Hexagonal CsScS2 from first principles

The starting structure is a calculated one, made by putting other elements into a structure from the Materials Project or the Crystallography Open Database and relaxing it with the learned potential PET-OMat.

VASP relaxed the cell in r2SCAN, with PBE PAW potentials (S, Sc_sv, Cs_sv), a 450 eV cutoff, Gaussian smearing of 0.02 eV. That geometry also served for the hybrid HSE06 (VASP).

Computing times, on virtual CPUs of a shared AMD EPYC server
Method | k-points | One run
r2SCAN (VASP) | 8×8×2 | 4.1 min on 1 CPU
revTPSS (VASP) | 8×8×2 | 9.4 min on 1 CPU
TM (VASP) | 8×8×2 | 3.7 min on 1 CPU
r2SCANh (VASP) | 5×5×1 | 10 min on 2 CPUs
HSE06 (VASP) | 5×5×1 | 12 min on 2 CPUs
HSE06+BSE (VASP) | 9×9×2 | 26 min on 16 CPUs
One run is the wall time to compute the 8-atom cell from scratch, at fixed geometry with those k-points, plus any analysis of its bands, orbitals and charges, which differs between methods. The time of a method with +BSE in its name includes its semilocal bands and screening, but not the run whose gap it borrows.

The formation energy's elemental references include the S8 molecule. For the thermal conductivity, force constants were fitted to randomly displaced supercells, with k-meshes of their own, for the phonons' Boltzmann equation with three-phonon, four-phonon and isotope scattering. The crystal is perfect, ordered and at its 0 K volume, and conduction and scattering by electrons are left out. With r2SCAN or PBEsol, half of about 90 measured crystals came within a fifth and nine in ten within a factor of 2, not counting the softest and most anharmonic, for which no value is given. Where no program gave Born charges under r2SCAN, PBEsol's were used, which in eleven tests changed a value by up to 4%. A learned potential lacks long-range dipole forces, and is typically 10 to 25% from DFT.

The crystal is hexagonal (P63/mmc). Its primitive cell in POSCAR format:
CsScS2
1.0
3.8835 0 0
-1.9418 3.3632 0
0 0 15.9107
S Sc Cs
4 2 2
Direct
0.3333 0.6667 0.5868
0.6667 0.3333 0.4132
0.6667 0.3333 0.0868
0.3333 0.6667 0.9132
0 0 0
0 0 0.5
0.3333 0.6667 0.25
0.6667 0.3333 0.75

Property | r2SCAN | HSE06
Band gap (eV) | 2.07 | 2.69
Formation energy (eV/atom) | −1.978 | n/a
Volume per atom (Å³) | 25.98 | n/a
Mean lattice thermal conductivity at 300 K (W/(m K)) | 4.21 | n/a

In r2SCAN the gap is indirect; the valence edge is mainly S p; the conduction edge is mainly Sc d. The machine-learned potential PET-OMAD-S+D3(BJ) disagrees on the volume per atom, giving 23.72 Å³. Excitons were added by the Bethe-Salpeter equation (HSE06+BSE, in VASP), on r2SCAN bands moved rigidly to the gap of HSE06. In tests, such excitons' binding energies lay 10 to 90% above those of published calculations. The ions are held still. In a polar crystal their screening weakens the real binding, at times severalfold if it is well under 1 eV. The equation's k-mesh and limited bands can put its refractive index 5% off, or 10% near the absorption edge. HSE06's gap is often 1 to 3 eV too narrow in a wide-gap crystal, and about 1 eV in a thin film, which puts the excitons too low by as much, and an index up to 15% too high. In HSE06+BSE, the lowest direct exciton's binding energy is 0.58 eV, the lowest bright exciton's energy is 2.99 eV and the mean refractive index at 589 nm is 2.63. The binding energy counts from the smallest direct gap, and that exciton is dark or weak.

At 0 K, r2SCAN finds no imaginary vibration at the zone centre.